Relaxed structures from a DFT study of Si on F's site in YOF (R-3m)

They can include metastable forms and reference structures, such as a clean host or a free molecule. Learned potentials proposed many of the starting structures, and made any amorphous part.

A periodic cell (F43O44SiY44, charge +3), relaxed in r2SCAN:
132
Lattice="-1.8981 -1.0959 12.5995 -11.3886 2.1917 -6.2998 3.7962 -10.9587 -6.2998" pbc="T T T"
O -7.611 -8.761 -10.327
O -5.697 -7.675 -8.579
O -7.595 -4.385 -8.57
Y -7.61 -8.778 -8.134
Y -5.663 -5.455 -8.091
Y -3.804 -8.753 -8.008
F -7.602 -6.633 -7.05
F -3.806 -6.591 -6.975
F -9.494 -3.247 -6.999
F -1.939 -9.843 -6.945
F -9.565 -5.408 -5.662
F -0.021 -8.766 -5.596
F -1.898 -5.521 -5.627
F -5.637 -5.415 -5.649
F -7.593 -2.115 -5.632
F -9.497 1.129 -5.635
F -3.878 -8.761 -5.513
Y -7.6 -6.066 -4.943
Y -3.744 -6.566 -4.621
Y 0.007 -6.572 -4.586
Y -9.56 -3.163 -4.581
Y -5.649 -3.169 -4.563
Y -7.619 0.035 -4.567
Y -1.873 -9.879 -4.549
Y 1.852 -9.863 -4.539
O -8.943 -7.823 -4.338
O -6.229 -7.819 -4.347
O -1.905 -7.655 -4.018
O 1.89 -7.653 -4.024
O -3.803 -4.418 -4.017
O -7.609 -4.179 -4.033
O -9.521 -1.053 -4.014
O -5.716 -1.045 -3.968
Si -7.583 -8.153 -3.359
O -7.588 -6.619 -2.526
O -3.926 -6.683 -2.391
O -5.523 -9.859 -2.274
O -1.875 -9.855 -2.277
O 1.879 -9.851 -2.298
O -0.012 -6.567 -2.309
O -9.502 -3.265 -2.293
O -5.69 -3.285 -2.293
O -1.923 -3.336 -2.288
O -11.411 0.002 -2.326
O -3.824 0.013 -2.254
O -7.654 0.028 -2.237
Y -1.889 -7.675 -1.759
Y 1.861 -7.641 -1.804
Y 0.008 -4.356 -1.755
Y -3.823 -4.412 -1.747
Y -7.594 -4.321 -1.743
Y -1.973 -1.163 -1.699
Y -9.528 -1.079 -1.728
Y -5.728 -1.078 -1.693
Y -9.599 -7.756 -1.478
Y -5.578 -7.764 -1.472
F -0.007 -8.77 -0.679
F -9.406 -5.534 -0.718
F -5.766 -5.55 -0.718
F -1.968 -5.54 -0.73
F -7.585 -2.217 -0.702
F -3.821 -2.232 -0.681
F -0.009 -2.171 -0.708
F -3.73 -8.743 -0.605
F -7.589 -8.687 -0.528
F -9.704 1.175 -0.542
F -9.532 -7.665 0.747
F -1.863 -7.675 0.712
F -7.57 -4.38 0.677
F -3.829 -4.42 0.659
F -0.044 -4.377 0.655
F -9.429 -1.131 0.676
F -5.676 -1.114 0.685
F -1.927 -1.094 0.689
F 0.08 -10.921 0.817
F -5.648 -7.68 0.755
Y -0.067 -8.721 1.691
Y -1.916 -5.477 1.723
Y -11.377 -2.228 1.722
Y -0.031 -2.181 1.693
Y -9.368 0.903 1.739
Y -7.583 -8.781 1.79
Y -3.784 -8.774 1.795
Y -9.479 -5.455 1.757
Y -5.671 -5.465 1.753
Y -7.543 -2.245 1.753
Y -3.79 -2.197 1.751
O -11.386 -0.001 2.18
O -5.687 -9.856 2.325
O -1.888 -9.839 2.318
O -7.58 -6.567 2.279
O -3.781 -6.581 2.306
O -0.002 -6.57 2.293
O -9.476 -3.286 2.307
O -5.654 -3.299 2.326
O -1.914 -3.304 2.28
O -7.515 -0.075 2.308
O -3.805 -0.012 2.32
O 0.13 -8.852 3.924
O -3.792 -8.776 4.047
O -5.677 -5.487 4.01
O -1.874 -5.488 4.007
O -7.554 -2.213 4.04
O -11.392 -2.12 3.98
O -3.748 -2.174 4.065
Y 0.024 -6.577 4.548
Y -11.386 0.111 4.511
Y -1.908 -9.873 4.584
Y -3.772 -6.572 4.563
Y -5.665 -3.297 4.596
Y -1.882 -3.309 4.556
Y -9.493 -3.244 4.578
Y -7.518 -0.055 4.612
Y -3.783 0.01 4.588
F -1.824 -7.703 5.575
F -7.596 -4.383 5.622
F -3.801 -4.416 5.623
F 0 -4.372 5.62
F -9.494 -1.042 5.598
F -0.051 -10.945 5.679
F -5.627 -1.073 5.679
F -1.72 -0.998 5.757
F 0.048 -6.588 6.953
F -5.712 -3.278 6.998
F -1.948 -3.311 6.977
F -7.585 0.009 7.011
Y -3.815 -4.433 8.033
Y -2.02 -1.283 8.04
Y -5.72 -1.078 8.073
O -1.891 -5.487 8.57
O -3.878 -2.264 8.608
O -2.06 -1.096 10.326

A periodic cell (F43O44SiY44, charge -2, atomic moments summing to 0.6 μB), relaxed in r2SCAN:
132
Lattice="-1.8981 -1.0959 12.5995 -11.3886 2.1917 -6.2998 3.7962 -10.9587 -6.2998" pbc="T T T"
O -7.596 -8.743 -10.598
O -5.635 -7.69 -8.719
O -7.594 -4.37 -8.644
Y -7.595 -8.643 -8.371
Y -3.788 -8.794 -8.053
Y -5.691 -5.493 -8.06
F -7.585 -6.463 -7.195
F -1.931 -9.869 -6.996
F -3.821 -6.57 -7.007
F -9.472 -3.334 -6.97
Si -7.591 -8.922 -5.871
F -0.035 -8.75 -5.641
F -9.47 -5.503 -5.595
F -5.714 -5.499 -5.608
F -1.918 -5.461 -5.624
F -7.584 -2.207 -5.633
F -9.43 1.061 -5.642
F -3.7 -8.673 -5.525
Y 1.838 -9.845 -4.662
Y -1.9 -9.857 -4.561
Y -0.003 -6.561 -4.555
Y -9.477 -3.295 -4.556
Y -5.693 -3.315 -4.577
Y -7.571 -0.023 -4.618
Y -5.608 -9.848 -4.491
Y -7.595 -6.637 -4.493
Y -3.781 -6.571 -4.535
O -5.658 -1.134 -4.059
O -1.858 -7.654 -3.969
O 1.883 -7.663 -4.042
O -3.797 -4.38 -4
O -7.596 -4.344 -3.986
O -9.492 -1.102 -4.036
O -5.574 -7.608 -3.861
O 1.838 -9.878 -2.414
O -7.527 -0.032 -2.442
O -11.386 0.075 -2.389
O -1.889 -9.86 -2.274
O 0.019 -6.582 -2.27
O -9.497 -3.262 -2.279
O -5.692 -3.296 -2.297
O -1.889 -3.304 -2.28
O -3.817 0.018 -2.283
O -5.646 -9.871 -2.21
O -7.592 -6.57 -2.232
O -3.728 -6.547 -2.23
Y -5.705 -1.102 -1.774
Y -9.521 -7.651 -1.702
Y -5.658 -7.659 -1.704
Y -1.868 -7.671 -1.712
Y 1.902 -7.686 -1.747
Y -7.6 -4.368 -1.743
Y -3.787 -4.381 -1.735
Y 0.008 -4.403 -1.726
Y -9.489 -1.054 -1.738
Y -1.925 -1.112 -1.732
F -7.585 -8.766 -0.697
F -3.758 -8.759 -0.654
F 0.03 -8.777 -0.693
F -5.682 -5.461 -0.677
F -1.865 -5.471 -0.654
F -9.52 -5.438 -0.706
F -7.59 -2.165 -0.712
F -3.815 -2.211 -0.732
F -0.006 -2.213 -0.691
F -8.841 0.742 -0.533
F -5.69 -1.108 0.641
F -1.964 -1.122 0.639
F -5.675 -7.653 0.684
F -1.879 -7.661 0.697
F -9.495 -7.598 0.659
F -7.619 -4.385 0.652
F -3.785 -4.387 0.676
F 0.018 -4.396 0.677
F -9.523 -1.222 0.737
F -0.099 -10.875 0.769
Y -7.538 -8.756 1.634
Y -3.785 -8.761 1.735
Y -9.497 -5.465 1.719
Y -5.696 -5.477 1.718
Y -1.893 -5.47 1.741
Y -7.609 -2.2 1.717
Y -3.826 -2.201 1.681
Y 0.007 -2.216 1.666
Y -0.009 -8.755 1.768
Y -11.392 -2.178 1.762
O -5.657 -9.867 2.234
O -5.734 -3.32 2.232
O -3.821 -0.001 2.242
O -1.937 -9.848 2.32
O -7.585 -6.568 2.258
O -3.793 -6.569 2.284
O 0.003 -6.551 2.303
O -9.484 -3.305 2.306
O -1.888 -3.288 2.263
O -7.509 -0.05 2.319
O 1.775 -9.803 2.439
O -11.377 -0.085 2.404
O -3.869 -2.228 3.857
O -3.811 -8.746 4.016
O -5.687 -5.479 3.99
O -1.916 -5.465 4.004
O -7.581 -2.217 4.007
O -0.074 -8.717 4.064
O -11.388 -2.242 4.052
Y -5.692 -3.297 4.532
Y -1.93 -9.843 4.564
Y -3.802 -6.562 4.563
Y -0.013 -6.539 4.574
Y -9.484 -3.311 4.555
Y -1.904 -3.247 4.552
Y -11.382 -0.008 4.568
Y -7.565 -0.025 4.576
Y -3.805 -0.029 4.552
F -0.039 -10.942 5.602
F -1.937 -7.633 5.642
F -7.602 -4.427 5.595
F -3.782 -4.36 5.592
F -0.026 -4.323 5.556
F -9.455 -1.133 5.584
F -5.668 -1.125 5.605
F -2.525 -1.45 5.749
F -5.697 -3.329 6.936
F -0.009 -6.538 6.971
F -7.563 -0.013 6.964
F -1.885 -3.396 7.084
Y -3.795 -4.391 8.035
Y -5.701 -1.096 8.033
Y -1.98 -1.088 8.106
O -1.915 -5.517 8.624
O -3.889 -2.239 8.619
O -1.936 -1.109 10.383

A periodic cell (F43O44SiY44, atomic moments summing to 0.8 μB), relaxed in r2SCAN:
132
Lattice="-1.8981 -1.0959 12.5995 -11.3886 2.1917 -6.2998 3.7962 -10.9587 -6.2998" pbc="T T T"
O -7.612 -8.78 -10.358
O -5.72 -7.692 -8.675
O -7.594 -4.365 -8.605
Y -7.627 -8.786 -8.119
Y -3.833 -8.778 -7.997
Y -5.715 -5.519 -7.991
F -7.744 -6.445 -7.102
F -1.855 -9.895 -7.001
F -3.666 -6.529 -7.015
F -9.503 -3.292 -6.985
Si -6.109 -7.922 -5.761
F -3.658 -8.955 -5.557
F 0.002 -8.779 -5.61
F -1.871 -5.469 -5.598
F -9.551 -5.431 -5.577
F -7.6 -2.179 -5.61
F -9.488 1.088 -5.625
F -5.75 -5.292 -5.536
Y 1.888 -9.87 -4.585
Y -3.77 -6.56 -4.613
Y -0.014 -6.577 -4.571
Y -9.531 -3.25 -4.56
Y -7.583 0.007 -4.553
Y -1.859 -9.899 -4.543
Y -7.798 -6.389 -4.469
Y -5.69 -3.248 -4.544
O -5.72 -7.693 -4.01
O -1.898 -7.678 -4.013
O 1.887 -7.672 -4.02
O -3.78 -4.385 -4.003
O -9.504 -1.087 -4.017
O -5.673 -1.076 -4.008
O -7.635 -4.263 -3.949
O -5.671 -9.902 -2.253
O -1.872 -9.869 -2.266
O 1.875 -9.877 -2.329
O -3.826 -6.597 -2.312
O -0.03 -6.566 -2.304
O -7.613 -6.548 -2.258
O -9.523 -3.298 -2.279
O -5.685 -3.285 -2.274
O -1.896 -3.292 -2.289
O -11.423 -0.014 -2.332
O -7.564 -0.027 -2.309
O -3.771 -0.012 -2.293
Y 1.869 -7.654 -1.771
Y -9.494 -1.121 -1.765
Y -9.506 -7.678 -1.712
Y -5.702 -7.681 -1.721
Y -1.915 -7.674 -1.744
Y -3.799 -4.399 -1.738
Y -0.006 -4.389 -1.737
Y -7.6 -4.348 -1.693
Y -5.681 -1.088 -1.728
Y -1.895 -1.108 -1.728
F -9.457 0.908 -0.822
F -7.591 -8.769 -0.704
F -3.798 -8.773 -0.683
F 0.011 -8.759 -0.684
F -9.502 -5.473 -0.669
F -5.697 -5.49 -0.682
F -1.915 -5.493 -0.691
F -7.594 -2.198 -0.677
F -3.784 -2.207 -0.683
F 0.002 -2.201 -0.689
F 0.007 -10.964 0.682
F -9.494 -7.67 0.678
F -5.696 -7.681 0.674
F -1.908 -7.681 0.684
F -7.58 -4.396 0.701
F -3.805 -4.402 0.684
F -0.021 -4.386 0.677
F -9.46 -1.169 0.72
F -5.681 -1.13 0.685
F -1.905 -1.109 0.671
Y -7.592 -8.772 1.714
Y -3.807 -8.786 1.75
Y -0.04 -8.764 1.735
Y -1.913 -5.487 1.732
Y -11.397 -2.229 1.739
Y -3.789 -2.21 1.741
Y -0.021 -2.2 1.714
Y -9.484 -5.487 1.75
Y -5.698 -5.503 1.757
Y -7.555 -2.255 1.767
Y -9.42 0.817 1.84
O -5.698 -9.867 2.293
O -1.9 -9.872 2.292
O 1.871 -9.871 2.293
O -7.593 -6.586 2.297
O -3.799 -6.592 2.293
O -0.027 -6.574 2.3
O -9.488 -3.297 2.3
O -5.666 -3.315 2.315
O -1.91 -3.305 2.283
O -11.399 -0.026 2.292
O -3.778 -0.031 2.294
O -7.5 -0.107 2.367
O -3.798 -8.79 4.009
O -0.004 -8.774 4.012
O -5.701 -5.498 4.02
O -1.894 -5.474 4.011
O -11.388 -2.198 4.015
O -7.576 -2.228 4.041
O -3.771 -2.191 4.04
Y -1.912 -9.876 4.565
Y -3.783 -6.583 4.556
Y -0.011 -6.581 4.572
Y -9.48 -3.305 4.577
Y -5.684 -3.32 4.587
Y -1.893 -3.299 4.571
Y -11.394 -0.018 4.59
Y -7.55 -0.038 4.618
Y -3.781 -0.005 4.577
F 0 -10.964 5.612
F -1.901 -7.684 5.615
F -7.586 -4.368 5.616
F -3.795 -4.399 5.621
F 0 -4.372 5.627
F -9.48 -1.107 5.623
F -5.681 -1.111 5.631
F -1.796 -1.041 5.683
F -0.01 -6.576 6.989
F -5.678 -3.289 7.002
F -1.906 -3.285 6.984
F -7.582 -0.004 6.997
Y -3.79 -4.39 8.04
Y -5.68 -1.099 8.043
Y -1.894 -1.104 8.055
O -1.894 -5.481 8.595
O -3.776 -2.192 8.596
O -1.891 -1.1 10.322

A periodic cell (F43O44SiY44, charge +2, atomic moments summing to 0.6 μB), relaxed in r2SCAN:
132
Lattice="-1.8981 -1.0959 12.5995 -11.3886 2.1917 -6.2998 3.7962 -10.9587 -6.2998" pbc="T T T"
O -7.589 -8.751 -10.319
O -5.684 -7.67 -8.577
O -7.584 -4.425 -8.538
Y -7.591 -8.762 -8.114
Y -5.655 -5.468 -8.058
Y -3.784 -8.748 -8.008
F -3.806 -6.595 -6.959
F -9.489 -3.281 -6.965
F -1.923 -9.835 -6.936
F -7.588 -6.688 -6.912
F 0.001 -8.775 -5.6
F -1.905 -5.526 -5.614
F -9.524 -5.388 -5.622
F -5.652 -5.381 -5.623
F -7.58 -2.085 -5.638
F -9.483 1.117 -5.624
F -3.893 -8.776 -5.513
Y -7.585 -6.012 -4.766
Y 1.885 -9.858 -4.563
Y -3.777 -6.57 -4.589
Y -0.002 -6.602 -4.564
Y -9.554 -3.146 -4.563
Y -5.625 -3.139 -4.551
Y -7.6 0.047 -4.559
Y -1.874 -9.882 -4.542
O -9.063 -7.675 -4.167
O -6.104 -7.682 -4.183
O -1.919 -7.671 -4.012
O 1.903 -7.671 -4.001
O -3.798 -4.403 -4.005
O -7.59 -4.079 -4.005
O -9.506 -1.034 -4.003
O -5.69 -1.018 -3.967
Si -7.581 -8.394 -3.602
O -3.9 -6.646 -2.367
O -7.573 -6.424 -2.41
O -5.574 -9.869 -2.312
O -1.871 -9.859 -2.268
O 1.901 -9.859 -2.291
O -0.014 -6.6 -2.285
O -1.904 -3.324 -2.275
O -9.511 -3.247 -2.276
O -5.654 -3.249 -2.281
O -11.396 0.005 -2.312
O -3.791 0.027 -2.255
O -7.634 0.036 -2.238
Y 1.872 -7.664 -1.76
Y -1.92 -7.681 -1.738
Y -3.808 -4.397 -1.728
Y 0.004 -4.391 -1.73
Y -7.578 -4.291 -1.7
Y -9.512 -1.078 -1.719
Y -5.695 -1.06 -1.689
Y -1.928 -1.131 -1.702
Y -9.452 -7.685 -1.615
Y -5.708 -7.688 -1.611
F 0.017 -8.789 -0.658
F -9.442 -5.479 -0.674
F -5.699 -5.485 -0.678
F -1.946 -5.531 -0.706
F -7.558 -2.178 -0.678
F -3.79 -2.202 -0.664
F 0.007 -2.177 -0.698
F -7.581 -8.728 -0.564
F -3.781 -8.744 -0.649
F -9.678 1.154 -0.556
F -9.489 -7.655 0.706
F -5.666 -7.661 0.704
F -1.86 -7.684 0.704
F -7.556 -4.376 0.697
F -3.791 -4.395 0.689
F -0.034 -4.367 0.674
F -9.417 -1.169 0.672
F -5.66 -1.106 0.701
F -1.9 -1.086 0.697
F 0.114 -10.952 0.807
Y -0.009 -8.737 1.712
Y -1.904 -5.48 1.738
Y -11.371 -2.325 1.745
Y -0.015 -2.166 1.709
Y -9.415 0.855 1.722
Y -7.57 -8.768 1.765
Y -3.777 -8.766 1.761
Y -9.469 -5.492 1.762
Y -5.661 -5.473 1.751
Y -7.535 -2.246 1.771
Y -3.773 -2.19 1.757
O -11.376 -0.221 2.243
O -5.679 -9.843 2.319
O -1.862 -9.836 2.304
O -7.568 -6.571 2.295
O -3.779 -6.583 2.305
O 0.008 -6.571 2.296
O -9.45 -3.328 2.326
O -5.642 -3.295 2.334
O -1.894 -3.294 2.294
O -7.521 -0.074 2.312
O -3.787 -0.003 2.323
O 0.124 -8.822 3.939
O -3.779 -8.777 4.035
O -5.673 -5.489 4.021
O -1.874 -5.49 4.018
O -11.382 -2.219 4.037
O -7.552 -2.206 4.049
O -3.735 -2.172 4.071
Y -11.377 0.025 4.523
Y -1.863 -9.859 4.577
Y -3.77 -6.58 4.572
Y 0.031 -6.585 4.562
Y -9.478 -3.28 4.599
Y -5.657 -3.291 4.599
Y -1.87 -3.313 4.565
Y -7.543 -0.024 4.606
Y -3.774 0.011 4.59
F 0.019 -10.933 5.645
F -1.841 -7.698 5.592
F -7.576 -4.37 5.631
F -3.801 -4.42 5.622
F 0.003 -4.386 5.64
F -9.483 -1.039 5.597
F -5.627 -1.066 5.673
F -1.708 -1.018 5.749
F 0.026 -6.626 6.976
F -5.687 -3.265 7
F -1.952 -3.349 6.968
F -7.571 0.018 7.005
Y -3.807 -4.441 8.048
Y -1.951 -1.333 8.022
Y -5.683 -1.067 8.068
O -1.906 -5.524 8.595
O -3.848 -2.264 8.613
O -1.991 -1.113 10.295

A periodic cell (F43O44SiY44, charge +5), relaxed in r2SCAN:
132
Lattice="-1.8981 -1.0959 12.5995 -11.3886 2.1917 -6.2998 3.7962 -10.9587 -6.2998" pbc="T T T"
O -7.578 -8.768 -10.34
O -5.683 -7.676 -8.576
O -7.577 -4.391 -8.576
Y -7.591 -8.77 -8.144
Y -3.767 -8.751 -8.056
Y -5.652 -5.471 -8.051
F -1.88 -9.865 -6.978
F -7.606 -6.637 -7.019
F -3.795 -6.596 -6.976
F -9.479 -3.226 -7.034
F -7.593 -2.088 -5.659
F -3.734 -8.79 -5.609
F 0.021 -8.793 -5.621
F -9.531 -5.455 -5.621
F -1.891 -5.531 -5.629
F -5.651 -5.441 -5.596
F -9.483 1.038 -5.619
Y -7.598 -6.21 -4.857
Y -1.808 -9.887 -4.559
Y 1.902 -9.869 -4.582
O -6.16 -7.942 -4.644
Y -3.734 -6.562 -4.637
Y 0.017 -6.623 -4.602
Y -9.543 -3.206 -4.599
Y -5.65 -3.208 -4.558
Y -7.593 0.012 -4.539
O -8.829 -8.007 -4.302
O -1.897 -7.68 -4.029
O 1.914 -7.663 -4.03
O -3.785 -4.417 -4.016
O -7.597 -4.279 -3.956
O -9.512 -1.084 -4.023
O -5.7 -1.073 -3.972
Si -7.326 -8.61 -3.611
O -6.161 -9.437 -2.563
O -7.45 -7.186 -2.565
O -3.914 -6.666 -2.381
O -1.833 -9.87 -2.279
O 1.917 -9.854 -2.33
O -0.005 -6.588 -2.318
O -9.515 -3.26 -2.316
O -5.669 -3.254 -2.274
O -1.887 -3.332 -2.299
O -11.414 -0.002 -2.336
O -7.617 0.012 -2.275
O -3.787 0.012 -2.27
Y -1.877 -7.68 -1.784
Y 1.887 -7.662 -1.802
Y -3.795 -4.387 -1.753
Y 0.003 -4.399 -1.777
Y -9.533 -1.082 -1.787
Y -7.592 -4.181 -1.687
Y -5.687 -1.057 -1.698
Y -1.936 -1.142 -1.716
Y -9.518 -7.739 -1.589
Y -5.594 -7.624 -1.395
F -9.253 -5.57 -0.843
F -5.864 -5.503 -0.755
F -3.889 -8.914 -0.735
F 0.026 -8.757 -0.7
F -1.948 -5.538 -0.748
F -7.624 -2.16 -0.669
F -3.777 -2.205 -0.687
F -0.007 -2.19 -0.713
F -9.57 1.099 -0.709
F -7.596 -8.78 -0.511
F -1.953 -7.725 0.625
F -3.857 -4.436 0.625
F -0.025 -4.382 0.632
F -9.508 -7.641 0.689
F -7.57 -4.348 0.709
F -9.529 -1.149 0.725
F -5.708 -1.109 0.709
F -1.889 -1.097 0.673
F 0.048 -10.89 0.77
F -5.637 -7.644 0.791
Y -9.184 0.9 1.465
Y -0.121 -8.702 1.638
Y -11.363 -2.369 1.646
Y -1.927 -5.472 1.695
Y -3.78 -2.199 1.738
Y -0.035 -2.204 1.707
Y -7.578 -8.768 1.791
Y -3.785 -8.782 1.785
Y -9.443 -5.501 1.758
Y -5.66 -5.461 1.794
Y -7.522 -2.265 1.799
O -11.353 0.755 1.995
O -0.028 -6.575 2.234
O -5.683 -9.862 2.292
O -1.893 -9.846 2.3
O -7.56 -6.572 2.301
O -3.769 -6.585 2.302
O -9.466 -3.315 2.316
O -5.646 -3.298 2.34
O -1.918 -3.316 2.266
O -3.764 -0.019 2.294
O -7.528 -0.045 2.406
O 0.164 -8.85 3.861
O -11.395 -2.037 3.869
O -3.768 -8.779 4.023
O -5.648 -5.488 4.04
O -1.861 -5.5 3.987
O -3.742 -2.185 4.047
O -7.533 -2.234 4.068
Y 0.022 -6.596 4.495
Y -1.875 -3.323 4.534
Y -1.87 -9.874 4.561
Y -3.745 -6.587 4.563
Y -9.468 -3.282 4.563
Y -5.625 -3.321 4.618
Y -3.728 0.002 4.551
Y -7.396 -0.105 4.652
Y -11.46 -0.012 4.712
F -9.453 -0.872 5.453
F 0.026 -10.967 5.603
F -1.791 -7.713 5.568
F -7.603 -4.402 5.634
F 0.006 -4.396 5.597
F -3.723 -4.388 5.66
F -5.612 -1.081 5.663
F -1.783 -1.031 5.672
F 0.128 -6.621 6.907
F -5.704 -3.295 6.993
F -7.57 -0.036 7.011
F -1.792 -3.295 7.078
Y -2.125 -1.236 7.92
Y -3.799 -4.446 8.031
Y -5.735 -1.098 8.075
O -1.86 -5.545 8.541
O -3.89 -2.271 8.614
O -1.872 -1.088 10.266

A periodic cell (F43O44SiY44, charge +4, atomic moments summing to 0.7 μB), relaxed in r2SCAN:
132
Lattice="-1.8981 -1.0959 12.5995 -11.3886 2.1917 -6.2998 3.7962 -10.9587 -6.2998" pbc="T T T"
O -7.575 -8.776 -10.331
O -5.675 -7.68 -8.572
O -7.573 -4.392 -8.596
Y -7.579 -8.777 -8.13
Y -3.766 -8.762 -8.044
Y -5.653 -5.477 -8.048
F -1.923 -9.869 -6.954
F -7.607 -6.628 -7.024
F -3.771 -6.596 -6.977
F -9.47 -3.246 -7.028
F -7.592 -2.073 -5.684
F -3.794 -8.755 -5.552
F 0.011 -8.799 -5.616
F -9.541 -5.471 -5.636
F -5.643 -5.528 -5.554
F -1.868 -5.532 -5.628
F -9.483 1.072 -5.63
Y -7.632 -6.261 -4.829
O -6.407 -8.093 -4.727
Y -1.82 -9.893 -4.561
Y 1.912 -9.875 -4.591
Y 0.045 -6.617 -4.599
Y -3.677 -6.546 -4.635
Y -9.535 -3.219 -4.601
Y -5.655 -3.232 -4.572
Y -7.603 0.016 -4.555
O -8.973 -7.957 -4.116
O -1.865 -7.678 -4.027
O 1.93 -7.676 -4.042
O -3.769 -4.411 -4.028
O -7.604 -4.272 -4.008
O -9.509 -1.092 -4.027
O -5.716 -1.093 -3.983
Si -7.339 -8.616 -3.422
O -5.888 -9.389 -2.587
O -7.271 -6.949 -2.585
O -3.864 -6.648 -2.384
O -1.844 -9.869 -2.292
O 1.919 -9.865 -2.328
O 0.02 -6.589 -2.318
O -9.491 -3.288 -2.315
O -5.669 -3.292 -2.298
O -1.884 -3.35 -2.297
O -11.399 -0.008 -2.326
O -7.62 0.001 -2.281
O -3.826 -0.003 -2.262
Y -1.849 -7.683 -1.773
Y 1.905 -7.669 -1.805
Y 0.022 -4.39 -1.77
Y -9.517 -1.109 -1.784
Y -9.464 -7.811 -1.67
Y -3.784 -4.395 -1.749
Y -7.571 -4.281 -1.735
Y -1.987 -1.175 -1.699
Y -5.714 -1.088 -1.707
Y -5.526 -7.592 -1.363
F -9.274 -5.601 -0.854
F -3.802 -8.865 -0.675
F 0.024 -8.777 -0.704
F -5.76 -5.468 -0.679
F -1.931 -5.549 -0.737
F -7.605 -2.216 -0.694
F -3.817 -2.244 -0.67
F 0.016 -2.227 -0.691
F -9.556 1.083 -0.705
F -7.523 -8.746 -0.526
F -0.021 -4.407 0.646
F -9.473 -7.674 0.676
F -1.904 -7.719 0.661
F -7.569 -4.381 0.696
F -3.806 -4.436 0.664
F -9.498 -1.17 0.695
F -5.699 -1.124 0.7
F -1.898 -1.115 0.675
F 0.041 -10.924 0.758
F -5.617 -7.65 0.825
Y -9.242 0.879 1.498
Y -0.08 -8.742 1.666
Y -9.434 -5.508 1.738
Y -1.899 -5.486 1.713
Y -11.362 -2.32 1.668
Y -0.019 -2.205 1.702
Y -7.573 -8.777 1.787
Y -3.763 -8.79 1.799
Y -5.646 -5.467 1.806
Y -7.522 -2.275 1.776
Y -3.769 -2.208 1.752
O -11.375 0.545 2.195
O -5.673 -9.866 2.308
O -1.883 -9.868 2.303
O -7.551 -6.579 2.308
O -3.751 -6.591 2.317
O 0 -6.597 2.252
O -9.466 -3.31 2.304
O -5.642 -3.302 2.34
O -1.898 -3.318 2.283
O -3.767 -0.024 2.295
O -7.522 -0.074 2.368
O 0.153 -8.87 3.881
O -11.39 -2.06 3.888
O -3.756 -8.789 4.037
O -5.644 -5.489 4.048
O -1.843 -5.507 3.997
O -7.543 -2.231 4.066
O -3.731 -2.186 4.065
Y 0.048 -6.625 4.509
Y -1.858 -3.329 4.547
Y -1.854 -9.89 4.571
Y -3.732 -6.59 4.565
Y -9.479 -3.273 4.552
Y -5.633 -3.311 4.616
Y -7.45 -0.067 4.612
Y -3.737 0.002 4.558
Y -11.486 0.053 4.617
F -9.48 -0.852 5.423
F 0.012 -10.954 5.624
F -1.787 -7.718 5.579
F -7.612 -4.443 5.641
F 0.015 -4.397 5.6
F -5.646 -1.065 5.641
F -3.727 -4.4 5.652
F -1.731 -1.001 5.733
F 0.128 -6.605 6.92
F -5.722 -3.3 6.965
F -7.594 -0.035 7.003
F -1.824 -3.294 7.06
Y -3.79 -4.441 8.026
Y -2.124 -1.245 7.998
Y -5.752 -1.109 8.063
O -1.851 -5.533 8.544
O -3.928 -2.289 8.59
O -2.065 -1.206 10.32
